Relaxed structures: Rb3MnH5

One point defect at a time was put into Rb3MnH5: H vacancy (1-fold site); Mn vacancy. The perfect cell has 36 atoms. Its lattice was held, and the atoms relaxed.

Rb3MnH5 (I4/mcm), spin-polarized, not the ground state, relaxed in HSE06:
{"group": "I4/mcm", "cell": {"a": 7.962, "c": 12.148}, "sites": [["H", "4c", 0, 0, 0], ["H", "16l", 0.1257, 0.3743, 0.3401], ["Mn", "4b", 0, 0.5, 0.25], ["Rb", "4a", 0, 0, 0.25], ["Rb", "8h", 0.1822, 0.3178, 0]]}

A neutral H vacancy (1-fold site) in Rb3MnH5 (I4/mcm), 36-atom cell, spin-polarized, not the ground state, relaxed in HSE06 (doubtful: the run may have ended in a false, metastable or unconverged electronic or spin state):
35
Lattice="0 7.9616 0 7.9616 0 0 0 0 -12.1484" pbc="T T T"
Rb 1.456 5.437 -12.106
H 3.095 7.076 -10.351
H 0.971 2.938 -10.26
H 6.918 4.952 -10.26
H 5.089 1.109 -10.046
Mn 7.856 3.875 -9.198
Rb 0.007 -0.001 -9.124
Mn 4.001 0.021 -9.112
Rb 3.98 3.987 -9.124
H 2.956 0.978 -8.02
H 4.959 6.937 -8.02
H 7.103 3.122 -7.795
Rb 5.436 1.455 -6.074
H 3.977 3.971 -6.064
Rb 2.531 6.512 -6.067
H 7.951 7.958 -6.064
Rb 1.464 2.501 -6.042
Rb 6.482 5.445 -6.042
H 0.987 4.968 -4.155
H 2.98 1 -4.128
H 6.938 2.957 -4.084
H 4.981 6.961 -4.128
Mn 0.001 3.982 -3.037
Rb 3.954 3.983 -3.04
Rb 0.002 7.934 -3.04
Mn 3.97 7.951 -3.038
H 2.956 6.936 -1.97
H 4.957 0.976 -1.922
H 1.013 2.99 -1.946
H 6.971 4.994 -1.946
Rb 6.494 2.513 -0.088
Rb 2.522 1.45 -0.019
H 3.978 3.969 -0.013
Rb 5.431 6.503 -0.019
H 7.949 7.959 -0.013

A neutral H vacancy (1-fold site) in Rb3MnH5 (I4/mcm), 36-atom cell, spin-polarized, not the ground state, relaxed in PBEsol:
35
Lattice="0 7.8034 0 7.8034 0 0 0 0 -11.8526" pbc="T T T"
Rb 1.417 5.319 -11.841
H 1.022 2.988 -10.016
H 6.889 4.924 -10.016
H 2.95 6.852 -9.991
H 4.904 1.003 -9.873
Mn 7.628 3.726 -9.015
Rb 3.873 3.884 -8.917
Mn 3.889 7.791 -8.876
Rb 7.786 7.775 -8.917
H 2.916 0.951 -7.806
H 4.853 6.818 -7.806
H 7.014 3.113 -7.552
Rb 5.326 1.425 -5.945
Rb 1.429 2.441 -5.89
H 3.87 3.899 -5.937
Rb 6.343 5.331 -5.89
Rb 2.505 6.407 -5.884
H 7.801 7.772 -5.937
H 0.958 4.86 -4.065
H 2.934 0.971 -4.025
H 6.811 2.909 -3.996
H 4.873 6.836 -4.025
Mn 0.002 3.904 -2.975
Rb 3.884 3.896 -2.96
Mn 3.9 7.802 -2.961
Rb 7.798 7.786 -2.96
H 4.865 0.963 -1.887
H 0.99 2.939 -1.919
H 6.84 4.891 -1.919
H 2.915 6.817 -1.924
Rb 6.39 2.488 -0.067
H 7.799 0.012 -0.011
Rb 2.49 1.411 -0.001
H 3.914 3.897 -0.011
Rb 5.313 6.392 -0.001

A neutral H vacancy (1-fold site) in Rb3MnH5 (I4/mcm), 36-atom cell, spin-polarized, not the ground state, relaxed in r2SCAN (doubtful: the run may have ended in a false, metastable or unconverged electronic or spin state):
35
Lattice="0 7.9088 0 7.9088 0 0 0 0 -12.0497" pbc="T T T"
Rb 1.44 5.394 -12.019
H 1.01 2.968 -10.159
H 6.923 4.965 -10.159
H 3.033 6.988 -10.206
H 5.009 1.054 -10.005
Mn 7.768 3.814 -9.142
Rb 3.933 3.951 -9.052
Rb 7.905 7.888 -9.052
Mn 3.959 0.005 -9.034
H 2.95 0.969 -7.956
H 4.923 6.904 -7.956
H 7.047 3.092 -7.742
Rb 5.392 1.438 -6.029
Rb 1.444 2.489 -6.002
H 3.941 3.947 -6.023
Rb 6.443 5.398 -6.002
Rb 2.522 6.477 -6.005
H 7.902 7.896 -6.023
H 2.965 0.987 -4.085
H 6.903 2.948 -4.051
H 0.979 4.934 -4.111
H 4.941 6.92 -4.085
Mn 0.004 3.958 -3.016
Rb 3.936 3.955 -3.014
Rb 0.001 7.89 -3.014
Mn 3.948 7.902 -3.013
H 2.951 6.905 -1.955
H 4.929 0.975 -1.926
H 1.002 2.977 -1.943
H 6.931 4.957 -1.943
Rb 6.469 2.514 -0.075
H 7.903 0.01 -0.01
Rb 2.521 1.435 -0.01
H 3.964 3.949 -0.01
Rb 5.39 6.476 -0.01

A neutral Mn vacancy in Rb3MnH5 (I4/mcm), 36-atom cell, spin-polarized, not the ground state, relaxed in HSE06 (doubtful: the cell, or its vacuum, may be too small for this result):
35
Lattice="0 7.9616 0 7.9616 0 0 0 0 -12.1484" pbc="T T T"
H 7.927 0.121 -12.095
H 3.709 4.127 -12.111
Rb 6.303 2.584 -11.896
H 4.652 0.608 -10.583
H 6.88 4.965 -10.557
H 2.943 7.319 -9.73
H 2.892 1.681 -9.464
Mn 3.969 0.509 -9.101
Rb 3.969 4.466 -9.102
Rb 7.947 7.241 -9.103
H 5.046 1.68 -8.732
H 4.995 7.317 -8.475
H 3.288 0.602 -7.618
H 1.054 4.964 -7.646
Rb 1.631 2.576 -6.322
H 0.007 0.12 -6.118
H 4.219 4.125 -6.083
Rb 5.494 1.532 -5.984
Rb 6.692 5.522 -5.933
Rb 2.538 6.531 -5.927
H 7.197 3.008 -4.311
H 2.97 1.208 -4.104
H 4.997 7.157 -4.107
H 1.138 5.075 -3.858
Mn 3.968 0.186 -3.027
Rb 7.955 0.225 -3.032
Mn 7.945 3.991 -3.027
Rb 3.955 4.085 -3.022
H 6.757 5.012 -2.165
H 4.961 1.22 -1.959
H 2.946 7.158 -1.94
H 0.772 3.011 -1.765
Rb 2.443 1.53 -0.064
Rb 1.24 5.522 -0.126
Rb 5.394 6.533 -0.127

A neutral Mn vacancy in Rb3MnH5 (I4/mcm), 36-atom cell, spin-polarized, not the ground state, relaxed in PBEsol (doubtful: the cell, or its vacuum, may be too small for this result):
35
Lattice="0 7.8034 0 7.8034 0 0 0 0 -11.8526" pbc="T T T"
H 7.747 0.14 -11.791
H 3.648 4.022 -11.832
Rb 6.198 2.586 -11.668
H 4.559 0.751 -10.303
H 6.673 4.905 -10.205
H 3.021 7.097 -9.784
H 2.776 1.529 -9.163
Mn 3.892 0.388 -8.879
Rb 3.891 4.291 -8.881
Rb 7.788 7.208 -8.882
H 5.007 1.527 -8.588
H 4.763 7.093 -7.977
H 1.103 4.904 -7.557
H 3.226 0.744 -7.452
Rb 1.579 2.58 -6.106
H 0.029 0.139 -5.978
H 4.122 4.02 -5.919
Rb 6.555 5.416 -5.87
Rb 5.374 1.489 -5.823
Rb 2.531 6.438 -5.808
H 7.026 2.981 -4.181
H 2.937 1.151 -4.014
H 4.914 6.991 -3.974
H 1.067 4.978 -3.824
Mn 3.888 0.156 -2.953
Rb 7.797 0.187 -2.959
Mn 7.787 3.937 -2.955
Rb 3.875 4.012 -2.949
H 6.669 4.908 -2.049
H 4.835 1.163 -1.901
H 2.867 6.995 -1.925
H 0.787 2.985 -1.752
Rb 2.404 1.488 -0.077
Rb 5.243 6.44 -0.1
Rb 1.217 5.415 -0.043

A neutral Mn vacancy in Rb3MnH5 (I4/mcm), 36-atom cell, spin-polarized, not the ground state, relaxed in r2SCAN (doubtful: the cell, or its vacuum, may be too small for this result):
35
Lattice="0 7.9088 0 7.9088 0 0 0 0 -12.0497" pbc="T T T"
H 7.868 0.129 -11.989
H 3.697 4.082 -12.025
Rb 6.267 2.593 -11.826
H 4.669 0.638 -10.479
H 6.77 4.953 -10.382
H 2.962 7.263 -9.743
H 2.863 1.663 -9.387
Mn 3.944 0.497 -9.026
Rb 3.943 4.427 -9.027
Rb 7.893 7.294 -9.029
H 5.028 1.66 -8.664
H 4.921 7.26 -8.307
H 1.109 4.952 -7.675
H 3.222 0.64 -7.571
Rb 1.613 2.588 -6.241
H 0.013 0.129 -6.076
H 4.178 4.081 -6.021
Rb 6.652 5.474 -5.979
Rb 5.438 1.508 -5.907
Rb 2.543 6.498 -5.892
H 7.109 3.012 -4.24
H 2.959 1.156 -4.064
H 4.965 7.071 -4.054
H 1.084 5.037 -3.889
Mn 3.941 0.147 -3.003
Rb 7.902 0.179 -3.008
Mn 7.893 3.983 -3.004
Rb 3.929 4.068 -2.998
H 6.762 4.975 -2.089
H 4.92 1.168 -1.95
H 2.922 7.075 -1.943
H 0.808 3.017 -1.79
Rb 2.446 1.505 -0.091
Rb 5.337 6.497 -0.117
Rb 1.225 5.472 -0.031
